Relaxed structures: Cd4HgSeTe4

Films of Cd4HgSeTe4 with (010) faces were cut to different thicknesses. Each has the bulk's composition, and bare surfaces. Indices refer to the conventional cell of the ordered crystal (Cm). The in-plane lattice was held at the bulk's, and all atoms relaxed.

Cd4HgSeTe4 (Cm), relaxed in HSE06 (our DFT code):
{"group": "Cm", "cell": {"a": 23.809, "b": 4.586, "c": 6.468, "beta": 105.75}, "sites": [["Cd", "2a", 0.0993, 0.5, 0.592], ["Cd", "2a", 0.206, 0, 0.2007], ["Cd", "2a", 0.3001, 0.5, 0.8249], ["Cd", "2a", 0.3938, 0, 0.3885], ["Hg", "2a", 0.0009, 0, 0.9937], ["Se", "2a", 0.2999, 0, 0.0487], ["Te", "2a", 0.1029, 0, 0.8515], ["Te", "2a", 0.2029, 0.5, 0.4546], ["Te", "2a", 0.3972, 0.5, 0.6488], ["Te", "2a", 0.4971, 0, 0.2464]]}

Cd4HgSeTe4 (Cm), relaxed in PBEsol (our DFT code):
{"group": "Cm", "cell": {"a": 23.559, "b": 4.54, "c": 6.397, "beta": 105.74}, "sites": [["Cd", "2a", 0.0994, 0.5, 0.5917], ["Cd", "2a", 0.2062, 0, 0.2009], ["Cd", "2a", 0.3, 0.5, 0.8253], ["Cd", "2a", 0.3935, 0, 0.3886], ["Hg", "2a", 0.0011, 0, 0.9938], ["Se", "2a", 0.2999, 0, 0.0478], ["Te", "2a", 0.1033, 0, 0.8514], ["Te", "2a", 0.2029, 0.5, 0.4543], ["Te", "2a", 0.397, 0.5, 0.6486], ["Te", "2a", 0.4969, 0, 0.2476]]}

Cd4HgSeTe4 (Cm), relaxed in r2SCAN (our DFT code):
{"group": "Cm", "cell": {"a": 23.801, "b": 4.585, "c": 6.459, "beta": 105.74}, "sites": [["Cd", "2a", 0.0992, 0.5, 0.5912], ["Cd", "2a", 0.2063, 0, 0.2012], ["Cd", "2a", 0.3, 0.5, 0.8259], ["Cd", "2a", 0.3934, 0, 0.3885], ["Hg", "2a", 0.0012, 0, 0.9932], ["Se", "2a", 0.2999, 0, 0.0482], ["Te", "2a", 0.1033, 0, 0.8513], ["Te", "2a", 0.203, 0.5, 0.4547], ["Te", "2a", 0.3968, 0.5, 0.6485], ["Te", "2a", 0.4968, 0, 0.2473]]}

Cd4HgSeTe4 (Cm), relaxed in LDA (CP2K):
{"group": "Cm", "cell": {"a": 23.419, "b": 4.513, "c": 6.357, "beta": 105.74}, "sites": [["Cd", "2a", 0.0994, 0.5, 0.5917], ["Cd", "2a", 0.2064, 0, 0.2009], ["Cd", "2a", 0.3, 0.5, 0.8253], ["Cd", "2a", 0.3933, 0, 0.3884], ["Hg", "2a", 0.0011, 0, 0.994], ["Se", "2a", 0.2999, 0, 0.0473], ["Te", "2a", 0.1034, 0, 0.8517], ["Te", "2a", 0.2029, 0.5, 0.4542], ["Te", "2a", 0.397, 0.5, 0.6488], ["Te", "2a", 0.4967, 0, 0.2477]]}

The (010) surface of Cd4HgSeTe4 (Cm), 4.5 Å film, relaxed in HSE06 (our DFT code):
20
Lattice="22.916 -0.0008 0 -0.0016 6.4678 0 0 0 15.2702" pbc="T T F"
Te 13.717 1.861 6.111
Te 18.348 1.859 6.104
Te 0.09 1.843 6.227
Te 9.091 1.838 6.259
Se 4.585 1.861 6.591
Cd 16.033 3.054 7.104
Hg 11.426 3.009 7.234
Cd 20.655 2.987 7.205
Cd 2.362 2.975 7.399
Cd 6.808 2.964 7.415
Cd 13.82 6.208 7.871
Cd 18.265 6.198 7.855
Hg 22.884 6.242 8.037
Cd 9.196 6.221 8.065
Cd 4.575 6.288 8.166
Se 16.042 5.094 8.679
Te 11.547 5.077 9.043
Te 20.548 5.072 9.012
Te 2.258 5.095 9.159
Te 6.889 5.093 9.166

The (010) surface of Cd4HgSeTe4 (Cm), 4.5 Å film, relaxed in PBEsol (our DFT code):
20
Lattice="22.675 -0.0001 0 -0.0014 6.3966 0 0 0 15.2702" pbc="T T F"
Te 13.574 1.845 6.088
Te 18.16 1.841 6.081
Te 0.1 1.83 6.23
Te 8.979 1.816 6.262
Se 4.536 1.837 6.592
Cd 15.868 3.021 7.097
Hg 11.304 2.974 7.236
Cd 20.439 2.951 7.211
Cd 2.34 2.942 7.433
Cd 6.732 2.929 7.449
Cd 13.677 6.14 7.837
Cd 18.068 6.128 7.821
Hg 22.641 6.173 8.035
Cd 9.101 6.15 8.06
Cd 4.53 6.219 8.173
Se 15.873 5.036 8.678
Te 11.437 5.029 9.04
Te 20.316 5.014 9.008
Te 2.236 5.043 9.183
Te 6.822 5.039 9.189

The (010) surface of Cd4HgSeTe4 (Cm), 4.5 Å film, relaxed in r2SCAN (our DFT code):
20
Lattice="22.9088 0.0016 0 -0.001 6.4593 0 0 0 15.2702" pbc="T T F"
Te 13.711 1.865 6.091
Te 18.348 1.861 6.088
Te 0.097 1.853 6.216
Te 9.08 1.838 6.252
Se 4.582 1.861 6.603
Cd 16.029 3.043 7.101
Hg 11.419 3.007 7.244
Cd 20.652 2.98 7.213
Cd 2.361 2.968 7.425
Cd 6.806 2.953 7.44
Cd 13.815 6.198 7.845
Cd 18.26 6.183 7.83
Hg 22.873 6.238 8.027
Cd 9.197 6.209 8.057
Cd 4.574 6.272 8.169
Se 16.036 5.091 8.668
Te 20.534 5.068 9.018
Te 11.551 5.084 9.054
Te 2.256 5.094 9.18
Te 6.893 5.09 9.182

The (010) surface of Cd4HgSeTe4 (Cm), 4.5 Å film, relaxed in LDA (CP2K):
20
Lattice="22.5374 0.0012 0 -0.001 6.3564 0 0 0 15.2702" pbc="T T F"
Te 13.501 1.834 6.106
Te 18.046 1.828 6.102
Te 0.093 1.819 6.214
Te 8.929 1.806 6.24
Se 4.506 1.827 6.541
Cd 15.775 3.008 7.138
Cd 20.317 2.934 7.228
Hg 11.234 2.954 7.246
Cd 2.329 2.923 7.41
Cd 6.684 2.91 7.421
Cd 17.952 6.089 7.849
Cd 13.597 6.102 7.861
Cd 9.048 6.111 8.042
Hg 22.502 6.132 8.024
Cd 4.506 6.186 8.132
Se 15.774 5.006 8.729
Te 20.198 4.984 9.03
Te 11.361 4.998 9.056
Te 2.232 5.012 9.164
Te 6.777 5.005 9.169

The (010) surface of Cd4HgSeTe4 (Cm), 6.8 Å film, relaxed in HSE06 (our DFT code):
30
Lattice="22.916 -0.0008 0 -0.0016 6.4678 0 0 0 17.5404" pbc="T T F"
Te 0.057 1.612 6.232
Te 9.104 1.581 6.261
Te 13.805 1.646 6.3
Te 18.291 1.649 6.3
Se 4.575 1.644 6.454
Cd 6.777 2.927 6.943
Hg 11.427 2.908 6.944
Cd 2.392 2.959 6.936
Cd 20.646 2.976 6.918
Cd 16.047 3.121 7.009
Cd 9.166 0.233 8.77
Cd 13.855 0.227 8.77
Cd 18.252 0.232 8.77
Cd 4.56 0.325 8.77
Hg 22.91 0.404 8.77
Te 6.828 5.041 8.77
Te 11.494 5.04 8.77
Te 2.285 5.06 8.77
Se 16.052 5.077 8.77
Te 20.622 5.067 8.77
Cd 16.047 3.121 10.531
Cd 6.777 2.927 10.598
Hg 11.427 2.908 10.597
Cd 2.392 2.959 10.604
Cd 20.646 2.976 10.623
Se 4.575 1.644 11.086
Te 13.805 1.646 11.24
Te 18.291 1.649 11.241
Te 0.057 1.612 11.308
Te 9.104 1.581 11.279

The (010) surface of Cd4HgSeTe4 (Cm), 6.8 Å film, relaxed in PBEsol (our DFT code):
30
Lattice="22.675 -0.0001 0 -0.0014 6.3966 0 0 0 17.5404" pbc="T T F"
Te 0.06 1.59 6.233
Te 9 1.551 6.272
Te 13.667 1.618 6.31
Te 18.103 1.621 6.309
Se 4.522 1.609 6.454
Cd 2.365 2.916 6.992
Cd 6.7 2.877 7.001
Hg 11.304 2.868 6.993
Cd 20.436 2.93 6.973
Cd 15.883 3.071 7.064
Cd 4.511 0.346 8.77
Cd 9.069 0.254 8.77
Cd 13.717 0.251 8.77
Cd 18.057 0.256 8.77
Hg 22.661 0.429 8.77
Te 2.256 5.03 8.77
Te 6.755 5.006 8.77
Te 11.378 5.013 8.77
Se 15.887 5.044 8.77
Te 20.4 5.034 8.77
Cd 2.365 2.916 10.548
Cd 6.7 2.877 10.539
Hg 11.304 2.868 10.547
Cd 15.883 3.071 10.476
Cd 20.436 2.93 10.568
Se 4.522 1.609 11.087
Te 13.667 1.618 11.23
Te 18.103 1.621 11.231
Te 0.06 1.59 11.308
Te 9 1.551 11.268

The (010) surface of Cd4HgSeTe4 (Cm), 6.8 Å film, relaxed in r2SCAN (our DFT code):
30
Lattice="22.9088 0.0016 0 -0.001 6.4593 0 0 0 17.5404" pbc="T T F"
Te 0.059 1.614 6.207
Te 9.094 1.571 6.254
Te 13.808 1.641 6.294
Te 18.289 1.644 6.295
Se 4.569 1.631 6.451
Cd 20.642 2.966 6.942
Cd 2.393 2.947 6.961
Cd 6.77 2.905 6.972
Hg 11.42 2.891 6.971
Cd 16.047 3.107 7.035
Cd 9.164 0.248 8.77
Cd 13.861 0.245 8.77
Cd 18.25 0.241 8.77
Cd 4.55 0.324 8.77
Hg 22.896 0.48 8.77
Te 6.826 5.041 8.77
Te 2.268 5.064 8.77
Te 11.497 5.053 8.77
Se 16.052 5.083 8.77
Te 20.623 5.075 8.77
Cd 16.047 3.107 10.505
Cd 2.393 2.947 10.579
Cd 6.77 2.905 10.569
Hg 11.42 2.891 10.57
Cd 20.642 2.966 10.599
Se 4.569 1.631 11.09
Te 13.808 1.641 11.246
Te 18.289 1.644 11.246
Te 0.059 1.614 11.334
Te 9.094 1.571 11.287

The (010) surface of Cd4HgSeTe4 (Cm), 6.8 Å film, relaxed in LDA (CP2K):
30
Lattice="22.5374 0.0012 0 -0.001 6.3564 0 0 0 17.5404" pbc="T T F"
Te 0.064 1.571 6.236
Te 8.943 1.535 6.276
Te 13.584 1.601 6.315
Te 17.993 1.601 6.313
Se 4.494 1.589 6.454
Cd 2.355 2.901 6.999
Cd 6.653 2.865 7.006
Hg 11.234 2.855 7.01
Cd 20.315 2.911 6.977
Cd 15.789 3.057 7.071
Cd 9.011 0.261 8.77
Cd 13.638 0.254 8.77
Cd 17.948 0.252 8.77
Cd 4.483 0.355 8.77
Hg 22.521 0.42 8.77
Te 2.243 5.008 8.77
Te 6.712 4.985 8.77
Te 11.31 4.995 8.77
Se 15.791 5.021 8.77
Te 20.278 5.007 8.77
Cd 2.355 2.901 10.542
Cd 6.653 2.865 10.534
Hg 11.234 2.855 10.531
Cd 15.789 3.057 10.469
Cd 20.315 2.911 10.563
Se 4.494 1.589 11.086
Te 13.584 1.601 11.225
Te 17.993 1.601 11.227
Te 8.943 1.535 11.265
Te 0.064 1.571 11.304

The (010) surface of Cd4HgSeTe4 (Cm), 9.1 Å film, relaxed in HSE06 (our DFT code):
40
Lattice="22.916 -0.0008 0 -0.0016 6.4678 0 0 0 19.8106" pbc="T T F"
Te 0.084 1.643 6.185
Te 9.084 1.63 6.179
Te 13.796 1.675 6.175
Te 18.289 1.664 6.193
Se 4.581 1.657 6.5
Hg 11.426 2.866 6.997
Cd 20.649 2.881 7.019
Cd 2.389 2.909 7.114
Cd 6.785 2.899 7.103
Cd 16.042 3.039 7.101
Cd 9.183 0.124 8.546
Cd 13.841 0.09 8.492
Cd 18.236 0.092 8.516
Hg 22.903 0.141 8.53
Cd 4.577 0.251 8.713
Te 11.494 4.966 8.825
Se 16.039 5.012 8.811
Te 2.317 4.994 8.939
Te 6.84 4.996 8.92
Te 20.591 4.971 8.852
Te 13.776 1.76 10.871
Te 18.299 1.762 10.89
Te 0.037 1.732 10.985
Te 9.134 1.738 10.958
Se 4.582 1.779 10.999
Cd 16.034 3.485 11.097
Cd 2.382 3.324 11.319
Cd 6.778 3.326 11.295
Hg 11.445 3.375 11.281
Cd 20.64 3.357 11.265
Cd 13.846 6.142 12.697
Cd 18.243 6.133 12.708
Cd 4.583 6.273 12.71
Cd 9.19 6.115 12.792
Hg 22.883 6.1 12.814
Se 16.039 4.891 13.311
Te 2.337 4.909 13.635
Te 6.831 4.898 13.618
Te 11.541 4.876 13.626
Te 20.541 4.864 13.631

The (010) surface of Cd4HgSeTe4 (Cm), 9.1 Å film, relaxed in PBEsol (our DFT code):
40
Lattice="22.675 -0.0001 0 -0.0014 6.3966 0 0 0 19.8106" pbc="T T F"
Te 0.09 1.626 6.203
Te 8.974 1.608 6.195
Te 18.103 1.641 6.212
Te 13.661 1.653 6.188
Se 4.529 1.627 6.512
Hg 11.303 2.82 7.043
Cd 20.439 2.829 7.086
Cd 2.364 2.863 7.187
Cd 6.707 2.85 7.174
Cd 15.88 2.985 7.165
Cd 9.087 0.134 8.549
Cd 13.701 0.102 8.495
Cd 18.044 0.099 8.523
Hg 22.653 0.156 8.549
Cd 4.529 0.258 8.725
Te 11.377 4.927 8.838
Se 15.871 4.968 8.833
Te 20.368 4.922 8.881
Te 6.771 4.953 8.948
Te 2.291 4.952 8.972
Te 13.629 1.754 10.838
Te 9.031 1.724 10.93
Te 18.109 1.755 10.863
Te 0.04 1.729 10.972
Se 4.534 1.769 10.978
Cd 15.865 3.456 11.086
Cd 2.363 3.3 11.316
Cd 6.706 3.298 11.288
Cd 20.424 3.333 11.262
Hg 11.315 3.355 11.262
Cd 18.044 6.048 12.636
Cd 13.7 6.061 12.623
Cd 4.541 6.183 12.646
Cd 9.101 6.027 12.725
Hg 22.639 6.018 12.767
Se 15.866 4.825 13.298
Te 6.765 4.839 13.599
Te 11.427 4.825 13.608
Te 20.31 4.806 13.616
Te 2.322 4.852 13.622

The (010) surface of Cd4HgSeTe4 (Cm), 9.1 Å film, relaxed in r2SCAN (our DFT code):
40
Lattice="22.9088 0.0016 0 -0.001 6.4593 0 0 0 19.8106" pbc="T T F"
Te 9.072 1.627 6.164
Te 0.089 1.653 6.165
Te 13.8 1.674 6.162
Te 18.288 1.662 6.188
Se 4.576 1.652 6.498
Hg 11.42 2.844 7.02
Cd 2.388 2.892 7.15
Cd 6.781 2.877 7.134
Cd 20.647 2.861 7.052
Cd 16.041 3.02 7.13
Cd 9.182 0.132 8.534
Cd 13.842 0.1 8.482
Cd 18.228 0.1 8.515
Hg 22.888 0.161 8.517
Cd 4.574 0.257 8.716
Te 11.495 4.972 8.827
Se 16.035 5.013 8.818
Te 6.84 4.997 8.925
Te 20.581 4.97 8.865
Te 2.315 4.996 8.954
Te 9.127 1.74 10.946
Te 13.77 1.767 10.857
Te 18.295 1.768 10.885
Te 0.041 1.742 10.983
Se 4.581 1.783 10.993
Cd 16.028 3.488 11.095
Cd 2.387 3.328 11.328
Cd 6.774 3.328 11.296
Hg 11.433 3.39 11.294
Cd 20.636 3.362 11.276
Cd 13.842 6.123 12.661
Cd 18.235 6.108 12.677
Cd 4.586 6.249 12.681
Cd 9.192 6.09 12.759
Hg 22.874 6.075 12.79
Se 16.03 4.882 13.313
Te 2.345 4.903 13.648
Te 6.833 4.891 13.622
Te 11.543 4.883 13.645
Te 20.526 4.857 13.646

The (010) surface of Cd4HgSeTe4 (Cm), 9.1 Å film, relaxed in LDA (CP2K):
40
Lattice="22.5374 0.0012 0 -0.001 6.3564 0 0 0 19.8106" pbc="T T F"
Te 0.092 1.604 6.205
Te 8.917 1.588 6.204
Te 13.581 1.635 6.206
Te 17.993 1.621 6.225
Se 4.5 1.606 6.504
Hg 11.232 2.8 7.065
Cd 20.319 2.813 7.094
Cd 2.352 2.847 7.186
Cd 6.659 2.836 7.175
Cd 15.786 2.974 7.179
Cd 13.625 0.107 8.517
Cd 17.931 0.099 8.538
Cd 9.028 0.139 8.563
Hg 22.516 0.169 8.567
Cd 4.501 0.262 8.72
Te 11.309 4.903 8.847
Se 15.775 4.938 8.853
Te 20.246 4.896 8.884
Te 2.277 4.925 8.968
Te 6.727 4.923 8.95
Te 13.547 1.748 10.843
Te 8.978 1.718 10.926
Te 17.997 1.745 10.861
Te 0.041 1.725 10.964
Se 4.507 1.759 10.957
Cd 15.769 3.44 11.091
Hg 11.247 3.346 11.244
Cd 20.296 3.318 11.247
Cd 2.356 3.285 11.294
Cd 6.661 3.277 11.273
Cd 13.62 6.026 12.625
Cd 17.927 6.015 12.636
Cd 4.517 6.152 12.631
Cd 9.05 5.991 12.717
Hg 22.501 5.979 12.746
Se 15.768 4.785 13.307
Te 2.311 4.813 13.605
Te 6.723 4.799 13.586
Te 11.36 4.782 13.606
Te 20.185 4.767 13.606
